Crystal record: LuAl2N3 (Immm)

LuAl2N3 was built from LuSc2N3 (Immm; itself made from ScN by substitution) by replacing Sc by Al.

How was it computed?
PBE: plane-wave DFT (VASP), gave the structure
MACE-MPA-0: machine-learned potential, relaxed for itself

Computing times, on virtual CPUs of a shared server
Method | k-points | One run
PBE (VASP) | 11×11×11 | 3.1 min on 1 CPU
MACE-MPA-0 | n/a | under 1 s on 1 CPU
One run is the wall time to compute the 6-atom cell from scratch, at fixed geometry with those k-points, plus any analysis of its bands, orbitals and charges, which differs between methods.

A machine-learned potential finds that this structure, once disturbed, distorts and gains at least 9 meV per atom.

Where are the atoms?
data_LuAl2N3
_symmetry_space_group_name_H-M 'Immm'
_symmetry_Int_Tables_number 71
_cell_length_a 3.025
_cell_length_b 4.529
_cell_length_c 9.117
_cell_angle_alpha 90
_cell_angle_beta 90
_cell_angle_gamma 90
loop_
_atom_site_label
_atom_site_fract_x
_atom_site_fract_y
_atom_site_fract_z
N1 0.5 0 0
N2 0 0.5 0.1871
Al1 0 0 0.169
Lu1 0 0 0.5

Lu has 6 N at 2.26 to 2.28 Å; Al has 6 N at 2.00 to 2.27 Å.

What is known of its stability?
At 0 K, MACE-MPA-0 finds it unstable, with imaginary vibration at the zone centre (down to 168i cm⁻¹).

What does the calculation predict?
Method | Band gap (eV) | Formation energy (eV/atom) | Volume per atom (Å³) | Bulk modulus (GPa)
PBE | 1.42 | −1.198 | 10.41 | n/a
MACE-MPA-0 | n/a | −1.321 | 10.18 | 229

In PBE the gap is indirect; the valence edge is mainly N p; the conduction edge is mainly Lu d.